Relaxed structures: MgRh2Pt

In MgRh2Pt, one Mg atom in 8 was replaced by Ca, Cd or Pb. All runs used one cell of 32 atoms, in which the atoms and the lattice relaxed.

MgRh2Pt (P4/mmm), relaxed in HSE12s:
{"group": "P4/mmm", "cell": {"a": 3.866, "c": 3.819}, "sites": [["Mg", "1a", 0, 0, 0], ["Pt", "1c", 0.5, 0.5, 0], ["Rh", "2e", 0, 0.5, 0.5]]}

MgRh2Pt (P4/mmm), relaxed in HSE06:
{"group": "P4/mmm", "cell": {"a": 3.874, "c": 3.83}, "sites": [["Mg", "1a", 0, 0, 0], ["Pt", "1c", 0.5, 0.5, 0], ["Rh", "2e", 0, 0.5, 0.5]]}

Ca substituting for Mg in MgRh2Pt (P4/mmm), 1 in 8, relaxed in r2SCAN:
{"group": "I4/mmm", "cell": {"a": 11.004, "c": 7.782}, "sites": [["Ca", "2a", 0, 0, 0], ["Mg", "2b", 0, 0, 0.5], ["Mg", "4c", 0, 0.5, 0], ["Mg", "8h", 0.2483, 0.2483, 0], ["Pt", "8i", 0, 0.2553, 0], ["Pt", "8j", 0, 0.2511, 0.5], ["Rh", "16k", 0.1246, 0.3754, 0.25], ["Rh", "16m", 0.1279, 0.1279, 0.2559]]}

Ca substituting for Mg in MgRh2Pt (P4/mmm), 1 in 8, relaxed in PBEsol:
{"group": "I4/mmm", "cell": {"a": 10.937, "c": 7.762}, "sites": [["Ca", "2a", 0, 0, 0], ["Mg", "2b", 0, 0, 0.5], ["Mg", "4c", 0, 0.5, 0], ["Mg", "8h", 0.2485, 0.2485, 0], ["Pt", "8i", 0, 0.2548, 0], ["Pt", "8j", 0, 0.2509, 0.5], ["Rh", "16k", 0.1246, 0.3754, 0.25], ["Rh", "16m", 0.1275, 0.1275, 0.2552]]}

Ca substituting for Mg in MgRh2Pt (P4/mmm), 1 in 8, relaxed in r2SCAN+SOC:
{"group": "I4/mmm", "cell": {"a": 11.029, "c": 7.743}, "sites": [["Ca", "2a", 0, 0, 0], ["Mg", "2b", 0, 0, 0.5], ["Mg", "4c", 0, 0.5, 0], ["Mg", "8h", 0.2482, 0.2482, 0], ["Pt", "8i", 0, 0.2552, 0], ["Pt", "8j", 0, 0.2511, 0.5], ["Rh", "16k", 0.1246, 0.3754, 0.25], ["Rh", "16m", 0.128, 0.128, 0.256]]}

Ca substituting for Mg in MgRh2Pt (P4/mmm), 1 in 8, relaxed in HSE12s:
{"group": "I4/mmm", "cell": {"a": 10.999, "c": 7.663}, "sites": [["Ca", "2a", 0, 0, 0], ["Mg", "2b", 0, 0, 0.5], ["Mg", "4c", 0, 0.5, 0], ["Mg", "8h", 0.2483, 0.2483, 0], ["Pt", "8i", 0, 0.2552, 0], ["Pt", "8j", 0, 0.2513, 0.5], ["Rh", "16k", 0.1247, 0.3753, 0.25], ["Rh", "16m", 0.1282, 0.1282, 0.2559]]}

Ca substituting for Mg in MgRh2Pt (P4/mmm), 1 in 8, relaxed in HSE06:
{"group": "I4/mmm", "cell": {"a": 11.021, "c": 7.684}, "sites": [["Ca", "2a", 0, 0, 0], ["Mg", "2b", 0, 0, 0.5], ["Mg", "4c", 0, 0.5, 0], ["Mg", "8h", 0.2483, 0.2483, 0], ["Pt", "8i", 0, 0.2551, 0], ["Pt", "8j", 0, 0.2513, 0.5], ["Rh", "16k", 0.1247, 0.3753, 0.25], ["Rh", "16m", 0.1282, 0.1282, 0.256]]}

Cd substituting for Mg in MgRh2Pt (P4/mmm), 1 in 8, relaxed in r2SCAN:
{"group": "I4/mmm", "cell": {"a": 10.974, "c": 7.768}, "sites": [["Cd", "2a", 0, 0, 0], ["Mg", "2b", 0, 0, 0.5], ["Mg", "4c", 0, 0.5, 0], ["Mg", "8h", 0.2495, 0.2495, 0], ["Pt", "8i", 0, 0.2529, 0], ["Pt", "8j", 0, 0.2504, 0.5], ["Rh", "16k", 0.1248, 0.3752, 0.25], ["Rh", "16m", 0.1263, 0.1263, 0.2522]]}

Cd substituting for Mg in MgRh2Pt (P4/mmm), 1 in 8, relaxed in PBEsol:
{"group": "I4/mmm", "cell": {"a": 10.909, "c": 7.75}, "sites": [["Cd", "2a", 0, 0, 0], ["Mg", "2b", 0, 0, 0.5], ["Mg", "4c", 0, 0.5, 0], ["Mg", "8h", 0.2496, 0.2496, 0], ["Pt", "8i", 0, 0.2527, 0], ["Pt", "8j", 0, 0.2504, 0.5], ["Rh", "16k", 0.1249, 0.3751, 0.25], ["Rh", "16m", 0.1261, 0.1261, 0.2518]]}

Cd substituting for Mg in MgRh2Pt (P4/mmm), 1 in 8, relaxed in r2SCAN+SOC:
{"group": "I4/mmm", "cell": {"a": 11.001, "c": 7.727}, "sites": [["Cd", "2a", 0, 0, 0], ["Mg", "2b", 0, 0, 0.5], ["Mg", "4c", 0, 0.5, 0], ["Mg", "8h", 0.2495, 0.2495, 0], ["Pt", "8i", 0, 0.2528, 0], ["Pt", "8j", 0, 0.2505, 0.5], ["Rh", "16k", 0.1248, 0.3752, 0.25], ["Rh", "16m", 0.1263, 0.1263, 0.2522]]}

Cd substituting for Mg in MgRh2Pt (P4/mmm), 1 in 8, relaxed in HSE12s:
{"group": "I4/mmm", "cell": {"a": 10.969, "c": 7.649}, "sites": [["Cd", "2a", 0, 0, 0], ["Mg", "2b", 0, 0, 0.5], ["Mg", "4c", 0, 0.5, 0], ["Mg", "8h", 0.2493, 0.2493, 0], ["Pt", "8i", 0, 0.2526, 0], ["Pt", "8j", 0, 0.2507, 0.5], ["Rh", "16k", 0.1248, 0.3752, 0.25], ["Rh", "16m", 0.1265, 0.1265, 0.2529]]}

Cd substituting for Mg in MgRh2Pt (P4/mmm), 1 in 8, relaxed in HSE06:
{"group": "I4/mmm", "cell": {"a": 10.991, "c": 7.669}, "sites": [["Cd", "2a", 0, 0, 0], ["Mg", "2b", 0, 0, 0.5], ["Mg", "4c", 0, 0.5, 0], ["Mg", "8h", 0.2494, 0.2494, 0], ["Pt", "8i", 0, 0.2526, 0], ["Pt", "8j", 0, 0.2506, 0.5], ["Rh", "16k", 0.1248, 0.3752, 0.25], ["Rh", "16m", 0.1264, 0.1264, 0.2527]]}

Pb substituting for Mg in MgRh2Pt (P4/mmm), 1 in 8, relaxed in r2SCAN:
{"group": "I4/mmm", "cell": {"a": 11.029, "c": 7.76}, "sites": [["Mg", "2b", 0, 0, 0.5], ["Mg", "4c", 0, 0.5, 0], ["Mg", "8h", 0.25, 0.25, 0], ["Pb", "2a", 0, 0, 0], ["Pt", "8i", 0, 0.2554, 0], ["Pt", "8j", 0, 0.2513, 0.5], ["Rh", "16k", 0.1244, 0.3756, 0.25], ["Rh", "16m", 0.1267, 0.1267, 0.2526]]}

Pb substituting for Mg in MgRh2Pt (P4/mmm), 1 in 8, relaxed in PBEsol:
{"group": "I4/mmm", "cell": {"a": 10.97, "c": 7.731}, "sites": [["Mg", "2b", 0, 0, 0.5], ["Mg", "4c", 0, 0.5, 0], ["Mg", "8h", 0.2499, 0.2499, 0], ["Pb", "2a", 0, 0, 0], ["Pt", "8i", 0, 0.2553, 0], ["Pt", "8j", 0, 0.2513, 0.5], ["Rh", "16k", 0.1244, 0.3756, 0.25], ["Rh", "16m", 0.1267, 0.1267, 0.2525]]}

Pb substituting for Mg in MgRh2Pt (P4/mmm), 1 in 8, relaxed in r2SCAN+SOC:
{"group": "I4/mmm", "cell": {"a": 11.055, "c": 7.717}, "sites": [["Mg", "2b", 0, 0, 0.5], ["Mg", "4c", 0, 0.5, 0], ["Mg", "8h", 0.25, 0.25, 0], ["Pb", "2a", 0, 0, 0], ["Pt", "8i", 0, 0.2554, 0], ["Pt", "8j", 0, 0.2514, 0.5], ["Rh", "16k", 0.1244, 0.3756, 0.25], ["Rh", "16m", 0.1267, 0.1267, 0.2524]]}

Pb substituting for Mg in MgRh2Pt (P4/mmm), 1 in 8, relaxed in HSE12s:
{"group": "I4/mmm", "cell": {"a": 11.005, "c": 7.657}, "sites": [["Mg", "2b", 0, 0, 0.5], ["Mg", "4c", 0, 0.5, 0], ["Mg", "8h", 0.2498, 0.2498, 0.5], ["Pb", "2a", 0, 0, 0], ["Pt", "8i", 0, 0.2544, 0], ["Pt", "8j", 0, 0.2517, 0.5], ["Rh", "16k", 0.1243, 0.3757, 0.25], ["Rh", "16m", 0.1266, 0.1266, 0.2527]]}

Pb substituting for Mg in MgRh2Pt (P4/mmm), 1 in 8, relaxed in HSE06:
{"group": "I4/mmm", "cell": {"a": 11.032, "c": 7.674}, "sites": [["Mg", "2b", 0, 0, 0.5], ["Mg", "4c", 0, 0.5, 0], ["Mg", "8h", 0.2499, 0.2499, 0.5], ["Pb", "2a", 0, 0, 0], ["Pt", "8i", 0, 0.2545, 0], ["Pt", "8j", 0, 0.2516, 0.5], ["Rh", "16k", 0.1243, 0.3757, 0.25], ["Rh", "16m", 0.1266, 0.1266, 0.2525]]}
